Relaxed structures: Li3P

Biaxial strain was applied to Li3P in the (11-20) plane. Positive strain is tensile. The atoms and the rest of the lattice relaxed, so that the only stress is the imposed one.

Li3P (P63/mmc), relaxed in PBE+D3 (SIESTA):
{"group": "P6_3/mmc", "cell": {"a": 4.186, "c": 7.464}, "sites": [["Li", "2b", 0, 0, 0.25], ["Li", "4f", "1/3", "2/3", 0.5841], ["P", "2c", "1/3", "2/3", 0.25]]}

Li3P (P63/mmc), +0.5% biaxial strain in the (11-20) plane, relaxed in PBEsol (Quantum ESPRESSO):
{"group": "Cmcm", "cell": {"a": 4.196, "b": 7.314, "c": 7.546}, "sites": [["Li", "4c", 0, 0.0006, 0.75], ["Li", "8f", 0, 0.3334, 0.5841], ["P", "4c", 0, 0.3324, 0.25]]}

Li3P (P63/mmc), +0.5% biaxial strain in the (11-20) plane, relaxed in PBE+D3 (SIESTA):
{"group": "Cmcm", "cell": {"a": 4.181, "b": 7.287, "c": 7.501}, "sites": [["Li", "4c", 0, 0.0005, 0.75], ["Li", "8f", 0, 0.3335, 0.5841], ["P", "4c", 0, 0.3325, 0.25]]}

Li3P (P63/mmc), +1% biaxial strain in the (11-20) plane, relaxed in PBEsol (Quantum ESPRESSO):
{"group": "Cmcm", "cell": {"a": 4.191, "b": 7.35, "c": 7.584}, "sites": [["Li", "4c", 0, 0.0012, 0.75], ["Li", "8f", 0, 0.3334, 0.5841], ["P", "4c", 0, 0.3314, 0.25]]}

Li3P (P63/mmc), +1% biaxial strain in the (11-20) plane, relaxed in PBE+D3 (SIESTA):
{"group": "Cmcm", "cell": {"a": 4.176, "b": 7.323, "c": 7.539}, "sites": [["Li", "4c", 0, 0.0011, 0.75], ["Li", "8f", 0, 0.3336, 0.5841], ["P", "4c", 0, 0.3315, 0.25]]}

Li3P (P63/mmc), +1.5% biaxial strain in the (11-20) plane, relaxed in PBEsol (Quantum ESPRESSO):
{"group": "Cmcm", "cell": {"a": 4.185, "b": 7.387, "c": 7.621}, "sites": [["Li", "4c", 0, 0.0019, 0.75], ["Li", "8f", 0, 0.3334, 0.5841], ["P", "4c", 0, 0.3303, 0.25]]}

Li3P (P63/mmc), +1.5% biaxial strain in the (11-20) plane, relaxed in PBE (VASP):
{"group": "Cmcm", "cell": {"a": 4.217, "b": 7.447, "c": 7.681}, "sites": [["Li", "4c", 0, 0.0021, 0.75], ["Li", "8f", 0, 0.3332, 0.584], ["P", "4c", 0, 0.3301, 0.25]]}

Li3P (P63/mmc), +1.5% biaxial strain in the (11-20) plane, relaxed in PBE+D3 (SIESTA):
{"group": "Cmcm", "cell": {"a": 4.171, "b": 7.359, "c": 7.576}, "sites": [["Li", "4c", 0, 0.0017, 0.75], ["Li", "8f", 0, 0.3336, 0.5841], ["P", "4c", 0, 0.3305, 0.25]]}

Li3P (P63/mmc), +1.5% biaxial strain in the (11-20) plane, other dimensions held, relaxed in PBEsol (Quantum ESPRESSO):
{"group": "Cmcm", "cell": {"a": 4.202, "b": 7.387, "c": 7.621}, "sites": [["Li", "4c", 0, 0.0015, 0.75], ["Li", "8f", 0, 0.3334, 0.5841], ["P", "4c", 0, 0.3309, 0.25]]}

Li3P (P63/mmc), +1.5% biaxial strain in the (11-20) plane, other dimensions held, relaxed in PBE (VASP):
{"group": "Cmcm", "cell": {"a": 4.236, "b": 7.447, "c": 7.681}, "sites": [["Li", "4c", 0, 0.0016, 0.75], ["Li", "8f", 0, 0.3332, 0.5838], ["P", "4c", 0, 0.3309, 0.25]]}

Li3P (P63/mmc), +1.5% biaxial strain in the (11-20) plane, other dimensions held, relaxed in PBE+D3 (SIESTA):
{"group": "Cmcm", "cell": {"a": 4.186, "b": 7.359, "c": 7.576}, "sites": [["Li", "4c", 0, 0.0014, 0.75], ["Li", "8f", 0, 0.3336, 0.584], ["P", "4c", 0, 0.331, 0.25]]}
